Relaxed structures: MgSnO3

In MgSnO3, every Mg atom was replaced by Cu or Zn. Each began in the structure of MgSnO3, and the atoms and the lattice relaxed within its symmetry.

CuSnO3 (R-3), spin-polarized, unstable to distortion according to a learned potential, relaxed in LDA (VASP):
{"group": "R-3", "cell": {"a": 5.254, "c": 13.704}, "sites": [["Cu", "6c", 0, 0, 0.3571], ["O", "18f", 0.0007, 0.3005, 0.2504], ["Sn", "6c", 0, 0, 0.1458]]}

ZnSnO3 (R-3), relaxed in LDA (VASP):
{"group": "R-3", "cell": {"a": 5.269, "c": 13.863}, "sites": [["O", "18f", 0.0049, 0.7014, 0.7508], ["Sn", "6c", 0, 0, 0.1483], ["Zn", "6c", 0, 0, 0.3643]]}
